Triclinic InGa3Al4Sb7As from first principles

InGa3Al4Sb7As was built from InGa3Al4As8 (C2; itself made from AlAs by substitution) by replacing 87.5% of the As by Sb in an ordered pattern.

Method
Structure relaxed by HSE06 in the program VASP. Relaxed separately: r2SCAN (VASP).

Computing times, on virtual CPUs of a shared Intel Xeon server
Method | k-points | One run
HSE06 (VASP) | 2×2×2 | 5.3 min on 16 CPUs
r2SCAN (VASP) | 4×4×5 | 4.2 min on 16 CPUs
B1WC (VASP) | 2×2×3 | 5 min on 16 CPUs
One run is the wall time to compute the 16-atom cell from scratch, at fixed geometry with those k-points, plus any analysis of its bands, orbitals and charges, which differs between methods. Semilocal runs correct the energies, forces and stresses of HSE06 (VASP) for a coarse k-mesh, and a single run's time leaves them out.

Spin-orbit coupling is left out of the properties listed below, though the crystal holds Sb. The HSE06 k-mesh is coarse, which can put its gap about 0.05 eV off.

Structure
The crystal is triclinic (P1). Its primitive cell in POSCAR format:
InGa3Al4Sb7As
1.0
6.1473 -6.1434 -0.0025
6.1555 6.1515 0.0051
-6.1501 -0.0003 6.143
Al Ga Sb As In
4 3 7 1 1
Direct
0.9843 0.9949 0.9897
0.001 0.5008 0.0012
0.0001 0.9985 0.4998
0.5054 0.9947 0.9894
0.0001 0.5009 0.5003
0.5045 0.9967 0.5088
0.5003 0.5005 0.0011
0.1254 0.8753 0.2501
0.1128 0.3701 0.2421
0.1255 0.8747 0.751
0.1251 0.3746 0.7493
0.6288 0.3712 0.7584
0.6246 0.8745 0.2495
0.6287 0.3703 0.242
0.629 0.8883 0.758
0.5045 0.5141 0.5095

Properties
Method | Band gap (eV) | Formation energy (eV/atom) | Volume per atom (Å³)
HSE06 | 0.78 | −0.281 | 29.04
r2SCAN | 0.43 | −0.262 | 29.12

In HSE06 the gap is direct; the valence edge is mainly Sb p. Local-orbital LDA in the program SIESTA disagrees on the band gap, giving 0.12 eV. PBEsol in the program VASP disagrees on the band gap, giving 0.13 eV.

Stability
At 0 K, the machine-learned potential PET-OMAD-S finds no imaginary vibration at the zone centre. Its HSE06 energy of mixing from InGa3Al4As8 and InGa3Al4Sb8 in the C2 structure is +9 meV/atom.